Mo3WS8 (Pmm2)

This crystal was built from Mo3ReS8 (Pmm2; itself made from MoS2 by substitution) by replacing Re by W.

Structure relaxed by PBE+D3(BJ) in the program VASP. Also run on that structure: LAK (VASP) and LDA (GPAW).

Computing times, on virtual CPUs of a shared server
Method | k-points | One run
PBE+D3(BJ) (VASP) | 10×3×6 | not given
LDA (GPAW) | 10×3×6 | 3.2 min on 4 CPUs
LAK (VASP) | 10×3×6 | not given
One run is the wall time to compute the 12-atom cell from scratch, at fixed geometry with those k-points, plus any analysis of its bands, orbitals and charges, which differs between methods.

Spin-orbit coupling is left out of the properties listed below, though the crystal holds W. The formation energy's elemental references include the S8 molecule.

Orthorhombic, Pmm2 (No. 25), with a = 3.150 Å, b = 12.083 Å, c = 5.456 Å
S 2h (1/2, 0.3705, 0.834), 2h (1/2, 0.1300, 0.166), 2g (0, 0.3705, 0.334), 2g (0, 0.1299, 0.666)
Mo 1d (1/2, 1/2, 0.167), 1a (0, 0, 0.332), 1b (0, 1/2, 0.667)
W 1c (1/2, 0, 0.834)

Mo has 6 S at 2.40 to 2.41 Å; W has 6 S at 2.40 Å.

At 0 K, local-orbital vdW-DF-C09 in the program SIESTA finds no imaginary vibration at the zone centre.

Band gap (eV): PBE+D3(BJ) gives 0.77, LAK gives 0.94, LDA gives 0.69
Formation energy (eV/atom): PBE+D3(BJ) gives −0.994
Volume per atom (Å³): PBE+D3(BJ) gives 17.30
Harmonic-mean hole mass (m_e): PBE+D3(BJ) gives 0.69, LDA gives 0.69

In PBE+D3(BJ) the gap is indirect; the valence edge is mainly Mo d and S p; the conduction edge is mainly Mo d and S p. The tight-binding model GFN1-xTB disagrees on the harmonic-mean hole mass, giving 0.94 m_e. Local-orbital vdW-DF-C09 in the program SIESTA disagrees on the formation energy, giving −1.248 eV/atom.